Relaxed structures: InGaS3

Films of InGaS3 with (10-10) faces were cut to different thicknesses. Each has the bulk's composition, and bare surfaces. The in-plane lattice was held at the bulk's, and all atoms relaxed.

The (10-10) surface of InGaS3 (R32), 7.3 Å film, relaxed in PBEsol (VASP):
40
Lattice="17.037 0 0 0 6.3637 0 0 0 19.0707" pbc="T T F"
S 11.353 2.356 5.607
S 13.682 5.399 6.02
S 17.031 1.89 6.055
S 7.974 4.447 6.147
S 5.723 1.082 6.521
S 3.34 4.054 6.745
Ga 9.649 3.248 6.993
Ga 12.838 3.522 7.003
In 15.525 0.404 7.227
In 11.72 0.403 7.254
Ga 7.484 6.23 7.438
Ga 4.208 5.999 7.566
In 1.132 3.11 7.844
S 9.242 1.228 8.138
S 13.647 1.798 8.303
S 11.177 4.478 8.304
In 4.875 2.757 8.396
S 16.587 5 8.67
S 2.917 1.07 8.759
S 5.875 5.162 9.008
S 16.841 1.98 10.062
S 2.762 4.252 10.312
S 6.129 1.818 10.4
In 0.804 5.939 10.675
S 11.539 1.296 10.767
S 9.069 4.98 10.768
S 13.474 4.41 10.933
In 4.547 6.292 11.227
Ga 1.471 2.817 11.505
Ga 15.232 3.048 11.632
In 7.191 3.586 11.843
In 10.996 3.585 11.817
Ga 13.067 0.066 12.078
Ga 9.878 0.34 12.068
S 2.338 0.872 12.326
S 16.993 4.263 12.55
S 14.742 1.265 12.924
S 5.685 5.072 13.015
S 9.034 2.217 13.051
S 11.363 5.537 13.464
